Relaxed structures: Sb2STe2

In Sb2STe2, one S atom in 6 (3-fold site) was replaced by P, Se or Br. All runs used one cell of 30 atoms, in which the atoms and the lattice relaxed.

Sb2STe2 (Cm), relaxed in rev-vdW-DF2 (VASP):
{"group": "Cm", "cell": {"a": 7.24, "b": 4.178, "c": 19.674, "beta": 97.1}, "sites": [["S", "2a", 0.1121, 0.5, 0.8356], ["S", "2a", 0.4954, 0.5, 0.9874], ["Sb", "2a", 0.1899, 0.5, 0.074], ["Sb", "2a", 0.2052, 0, 0.6127], ["Sb", "2a", 0.3009, 0.5, 0.4023], ["Sb", "2a", 0.3015, 0, 0.903], ["Te", "2a", 0.0022, 0.5, 0.5061], ["Te", "2a", 0.103, 0, 0.3107], ["Te", "2a", 0.3876, 0, 0.1648], ["Te", "2a", 0.4023, 0.5, 0.7032]]}

Sb2STe2 (Cm), relaxed in r2SCAN+D3(BJ) (VASP):
{"group": "Cm", "cell": {"a": 7.181, "b": 4.156, "c": 19.933, "beta": 97.03}, "sites": [["S", "2a", 0.0062, 0, 0.0117], ["S", "2a", 0.3869, 0, 0.1603], ["Sb", "2a", 0.1871, 0.5, 0.0952], ["Sb", "2a", 0.2005, 0, 0.5959], ["Sb", "2a", 0.298, 0.5, 0.3902], ["Sb", "2a", 0.307, 0, 0.927], ["Te", "2a", 0.0006, 0.5, 0.4943], ["Te", "2a", 0.1023, 0, 0.3021], ["Te", "2a", 0.1133, 0.5, 0.8384], ["Te", "2a", 0.3981, 0.5, 0.685]]}

Sb2STe2 (Cm), relaxed in HSE06+D3(BJ) (VASP):
{"group": "Cm", "cell": {"a": 7.06, "b": 4.081, "c": 19.209, "beta": 97.08}, "sites": [["S", "2a", 0.1126, 0.5, 0.8361], ["S", "2a", 0.4962, 0.5, 0.9886], ["Sb", "2a", 0.1937, 0.5, 0.0749], ["Sb", "2a", 0.2019, 0, 0.6117], ["Sb", "2a", 0.2991, 0.5, 0.4016], ["Sb", "2a", 0.3064, 0, 0.9037], ["Te", "2a", 0.1018, 0, 0.3096], ["Te", "2a", 0.3896, 0, 0.1665], ["Te", "2a", 0.3987, 0.5, 0.7021], ["Te", "2a", 0.5, 0, 0.5052]]}

P substituting for S (3-fold site) in Sb2STe2 (Cm), 1 in 6, relaxed in rev-vdW-DF2 (VASP):
30
Lattice="-6.2379 3.6104 0.005 6.2302 3.597 -0.01 -2.0535 -1.1856 -19.5093" pbc="T T T"
S -2.031 -1.1 -19.272
S -4.05 2.397 -19.272
S -0.101 2.346 -19.238
Sb -0.057 0.072 -17.538
Sb -2.048 3.52 -17.538
Sb 2.158 3.65 -17.518
S 2.088 1.253 -16.236
S 0.047 4.787 -16.236
P -2.061 1.214 -16.086
Te -4.137 2.418 -13.83
Te -0.003 2.402 -13.838
Te 4.174 2.411 -13.84
Sb 2.094 3.613 -12.071
Sb 0.014 0.01 -12.048
Sb -2.067 3.613 -12.048
Te -2.07 1.209 -9.899
Te 2.089 1.21 -9.901
Te 0.01 4.81 -9.901
Sb -4.145 2.42 -7.875
Sb 0.009 2.409 -7.882
Sb -2.067 6.014 -7.88
Te 0.02 0.012 -6.077
Te -2.061 3.618 -6.077
Te 2.088 3.609 -6.083
Te -2.119 1.181 -3.216
Te -4.142 4.791 -3.194
Te -0.011 4.83 -3.199
Sb -4.159 2.418 -1.422
Sb -2.075 6.002 -1.427
Sb -0.022 2.391 -1.339

P substituting for S (3-fold site) in Sb2STe2 (Cm), 1 in 6, relaxed in r2SCAN+D3(BJ) (VASP):
30
Lattice="-6.234 3.6542 0.0118 6.1863 3.5717 -0.0237 -2.0071 -1.1588 -19.6439" pbc="T T T"
S -1.975 -1.043 -19.501
S -3.985 2.438 -19.501
S -0.14 2.337 -19.268
Sb -0.001 0.245 -17.673
Sb -1.882 3.504 -17.673
Sb 2.149 3.658 -17.635
S 2.009 1.375 -16.4
S 0.101 4.679 -16.4
P -2.011 1.257 -16.241
Te -4.159 2.449 -13.811
Te -0.039 2.395 -13.815
Te -2.1 6.027 -13.823
Sb 0.004 0.009 -12.063
Sb -2.084 3.626 -12.063
Sb 2.055 3.604 -12.099
Te -2.063 1.227 -9.979
Te 2.085 1.207 -9.99
Te -0.006 4.829 -9.99
Sb 0.019 2.429 -7.997
Sb -4.116 2.467 -7.964
Sb -2.063 6.055 -7.976
Te 0.057 0.044 -6.215
Te 2.095 3.627 -6.231
Te -2.028 3.654 -6.215
Te -2.157 1.172 -3.187
Te -4.13 4.813 -3.174
Te -0.039 4.869 -3.186
Sb -4.145 2.525 -1.436
Sb -2.027 6 -1.448
Sb -0.114 2.352 -1.348

P substituting for S (3-fold site) in Sb2STe2 (Cm), 1 in 6, relaxed in HSE06+D3(BJ) (VASP):
30
Lattice="-6.0931 3.5112 0.0032 6.0988 3.5211 -0.0063 -2.0182 -1.1652 -18.9347" pbc="T T T"
S -2.009 -1.074 -18.715
S -3.963 2.312 -18.715
S -0.083 2.295 -18.706
Sb -0.07 0.058 -17.023
Sb -2.014 3.425 -17.023
Sb 2.117 3.566 -17.014
S 2.039 1.195 -15.764
S 0.026 4.683 -15.764
P -2.027 1.173 -15.601
Te -4.05 2.345 -13.403
Te 0.001 2.344 -13.408
Te 4.076 2.356 -13.41
Sb 0.005 0.006 -11.666
Sb -2.021 3.516 -11.666
Sb 2.039 3.52 -11.674
Te -2.026 1.173 -9.615
Te 2.046 1.181 -9.617
Te 0.016 4.696 -9.617
Sb -4.052 2.348 -7.628
Sb 0.012 2.35 -7.645
Sb -2.015 5.864 -7.631
Te 0.015 0.019 -5.87
Te -2.005 3.518 -5.87
Te 2.038 3.52 -5.876
Te -2.061 1.153 -3.144
Te -4.033 4.673 -3.141
Te 0.007 4.718 -3.144
Sb -4.061 2.349 -1.399
Sb -2.02 5.855 -1.402
Sb -0.003 2.341 -1.323

Se substituting for S (3-fold site) in Sb2STe2 (Cm), 1 in 6, relaxed in rev-vdW-DF2 (VASP):
30
Lattice="-6.2826 3.6265 -0.0015 6.2833 3.6277 0.003 -2.1014 -1.2133 -19.5768" pbc="T T T"
S -2.101 -1.185 -19.369
S -4.171 2.4 -19.369
S -0.041 2.394 -19.358
Sb -6.248 3.611 -17.724
Sb 2.053 3.603 -17.714
Sb -2.09 3.665 -17.723
S 2.086 1.212 -16.399
S -0.002 4.827 -16.399
Se -2.098 1.206 -16.235
Te -4.198 2.426 -13.728
Te 0.013 2.425 -13.729
Te -2.091 6.032 -13.727
Sb -0.001 0.003 -11.961
Sb -2.092 3.624 -11.961
Sb 2.097 3.629 -11.964
Te -2.097 1.207 -9.885
Te 2.092 1.209 -9.894
Te 0 4.834 -9.894
Sb -4.188 2.417 -7.866
Sb -0.004 2.416 -7.869
Sb 4.188 2.419 -7.863
Te -0.005 -0.001 -6.081
Te -2.097 3.623 -6.081
Te 2.089 3.624 -6.086
Te -2.105 1.203 -3.237
Te -4.192 4.829 -3.238
Te -0.007 4.836 -3.237
Sb -4.198 2.414 -1.479
Sb -2.102 6.038 -1.477
Sb -0.014 2.41 -1.448

Br substituting for S (3-fold site) in Sb2STe2 (Cm), 1 in 6, spin-polarized, relaxed in rev-vdW-DF2 (VASP):
30
Lattice="-6.391 3.6489 0.0034 6.4265 3.7103 -0.0069 -2.1262 -1.2275 -19.2917" pbc="T T T"
S -4.32 2.49 -19.094
S 0.084 2.495 -19.107
S -2.087 6.042 -19.097
Sb -6.218 3.502 -17.561
Sb 1.955 3.575 -17.568
Sb -2.159 3.893 -17.565
S 2.166 1.258 -16.252
S 0.054 4.917 -16.252
Br -2.12 1.222 -16.023
Te -4.252 2.469 -13.458
Te 0.071 2.487 -13.458
Te -2.071 6.112 -13.462
Sb 0.029 0.017 -11.741
Sb -2.09 3.686 -11.741
Sb 2.187 3.709 -11.744
Te -2.109 1.229 -9.682
Te 2.158 1.25 -9.708
Te 0.043 4.913 -9.708
Sb -4.246 2.437 -7.728
Sb 0.02 2.458 -7.718
Sb 4.295 2.484 -7.734
Te -6.388 3.645 -5.962
Te -2.12 3.674 -5.965
Te 2.166 3.697 -5.973
Te -2.125 1.219 -3.201
Te 2.114 1.239 -3.202
Te 0.011 4.881 -3.202
Sb -4.268 2.42 -1.462
Sb 0.005 2.449 -1.534
Sb 4.27 2.473 -1.469

Br substituting for S (3-fold site) in Sb2STe2 (Cm), 1 in 6, spin-polarized, relaxed in r2SCAN+D3(BJ) (VASP):
30
Lattice="-6.3517 3.6284 0.0059 6.3852 3.6865 -0.0119 -2.1016 -1.2134 -19.6055" pbc="T T T"
S -4.326 2.531 -19.4
S 0.13 2.507 -19.439
S -2.043 5.951 -19.406
Sb -6.188 3.454 -17.858
Sb 1.949 3.557 -17.882
Sb -2.175 3.877 -17.864
S 2.173 1.278 -16.599
S 0.087 4.891 -16.599
Br -2.136 1.199 -16.294
Te -4.217 2.461 -13.585
Te 0.071 2.473 -13.592
Te -2.05 6.081 -13.59
Sb -6.309 3.648 -11.88
Sb -2.068 3.675 -11.886
Sb 2.175 3.687 -11.898
Te 2.155 1.249 -9.879
Te 0.053 4.89 -9.879
Te -2.088 1.226 -9.845
Sb -4.206 2.428 -7.9
Sb 0.027 2.447 -7.895
Sb 4.279 2.478 -7.912
Te -6.337 3.632 -6.163
Te -2.096 3.659 -6.169
Te 2.166 3.682 -6.181
Te -2.1 1.219 -3.181
Te 2.09 1.237 -3.174
Te 0.01 4.839 -3.174
Sb 0.004 2.434 -1.561
Sb 4.232 2.463 -1.455
Sb -4.242 2.394 -1.443

Br substituting for S (3-fold site) in Sb2STe2 (Cm), 1 in 6, spin-polarized, relaxed in HSE06+D3(BJ) (VASP):
30
Lattice="-6.2335 3.5897 0.0023 6.2415 3.6035 -0.0045 -2.0699 -1.1951 -18.8775" pbc="T T T"
S 0.044 2.422 -18.708
S -4.205 2.465 -18.7
S -2.035 5.913 -18.702
Sb -6.052 3.478 -17.206
Sb 1.891 3.488 -17.208
Sb -2.081 3.807 -17.208
S 2.09 1.232 -15.927
S 0.037 4.788 -15.927
Br -2.092 1.189 -15.678
Te -4.173 2.417 -13.156
Te 0.034 2.416 -13.158
Te -2.061 5.965 -13.158
Sb -6.224 3.594 -11.465
Sb -2.066 3.601 -11.468
Sb 2.092 3.604 -11.475
Te -2.071 1.201 -9.459
Te 2.087 1.208 -9.486
Te 0.014 4.797 -9.486
Sb -4.142 2.395 -7.545
Sb 0.006 2.399 -7.537
Sb 4.17 2.413 -7.55
Te -6.227 3.587 -5.821
Te -2.074 3.601 -5.823
Te 2.094 3.605 -5.826
Te -2.064 1.204 -3.155
Te 2.062 1.208 -3.143
Te 0.002 4.776 -3.143
Sb 0.01 2.402 -1.497
Sb 4.164 2.414 -1.453
Sb -4.145 2.39 -1.448
